Relaxed structures: Li2HfF6

Films of Li2HfF6 with (10-10) faces were cut to different thicknesses. Each has the bulk's composition, and bare surfaces. The in-plane lattice was held at the bulk's, and all atoms relaxed.

The (10-10) surface of Li2HfF6 (P-31m), 4.3 Å film, relaxed in PBEsol (VASP):
9
Lattice="4.6054 0 0 0 4.9521 0 0 0 15.859" pbc="T T F"
F 3.597 1.473 6.527
F 1.008 3.479 6.527
Li 2.303 0 6.624
F 1.333 0.98 7.93
Hf 0 2.476 7.93
F 3.273 3.972 7.93
Li 2.303 0 9.235
F 3.597 1.473 9.332
F 1.008 3.479 9.332

The (10-10) surface of Li2HfF6 (P-31m), 8.6 Å film, relaxed in PBEsol (VASP):
18
Lattice="4.6054 0 0 0 4.9521 0 0 0 20.1476" pbc="T T F"
F 3.545 1.511 6.509
F 1.061 3.441 6.509
Li 2.303 0 6.672
F 1.228 0.896 7.919
Hf 0 2.476 7.88
F 3.378 4.056 7.919
F 3.443 1.672 9.312
F 1.163 3.28 9.312
Li 2.303 0 9.416
Li 2.303 2.476 10.731
F 1.163 0.804 10.835
F 3.443 4.148 10.835
F 3.378 1.58 12.228
F 1.228 3.372 12.228
Hf 0 0 12.267
Li 2.303 2.476 13.475
F 1.061 0.965 13.639
F 3.545 3.987 13.639

The (10-10) surface of Li2HfF6 (P-31m), 12.9 Å film, relaxed in PBEsol (VASP):
27
Lattice="4.6054 0 0 0 4.9521 0 0 0 24.4362" pbc="T T F"
F 3.545 1.511 6.499
F 1.06 3.441 6.499
Li 2.303 0 6.654
F 1.228 0.895 7.904
Hf 0 2.476 7.871
F 3.377 4.057 7.904
F 3.445 1.671 9.304
F 1.161 3.281 9.304
Li 2.303 0 9.384
F 1.176 0.806 10.814
Li 2.303 2.476 10.767
F 3.43 4.146 10.814
Hf 0 0 12.218
F 3.433 1.619 12.218
F 1.172 3.333 12.218
F 1.176 0.806 13.622
F 3.43 4.146 13.622
Li 2.303 2.476 13.669
Li 2.303 0 15.052
F 3.445 1.671 15.132
F 1.161 3.281 15.132
F 1.228 0.895 16.532
F 3.377 4.057 16.532
Hf 0 2.476 16.565
Li 2.303 0 17.782
F 3.545 1.511 17.938
F 1.06 3.441 17.938

The (10-10) surface of Li2HfF6 (P-31m), 17.2 Å film, relaxed in PBEsol (VASP):
36
Lattice="4.6054 0 0 0 4.9521 0 0 0 28.7247" pbc="T T F"
F 3.545 1.511 6.487
F 1.06 3.441 6.487
Li 2.303 0 6.644
F 1.228 0.895 7.894
Hf 0 2.476 7.861
F 3.377 4.057 7.894
F 3.445 1.67 9.292
F 1.161 3.282 9.292
Li 2.303 0 9.375
F 1.175 0.806 10.804
Li 2.303 2.476 10.751
F 3.431 4.146 10.804
Hf 0 0 12.21
F 3.432 1.619 12.204
F 1.173 3.333 12.204
F 1.173 0.808 13.614
Li 2.303 2.476 13.638
F 3.433 4.144 13.614
Li 2.303 0 15.087
F 3.433 1.668 15.111
F 1.173 3.284 15.111
F 1.173 0.857 16.52
Hf 0 2.476 16.515
F 3.432 4.095 16.52
F 3.431 1.67 17.92
F 1.175 3.282 17.92
Li 2.303 0 17.973
Li 2.303 2.476 19.349
F 1.161 0.806 19.432
F 3.445 4.146 19.432
F 3.377 1.581 20.831
F 1.228 3.371 20.831
Hf 0 0 20.864
Li 2.303 2.476 22.081
F 1.06 0.965 22.237
F 3.545 3.987 22.237
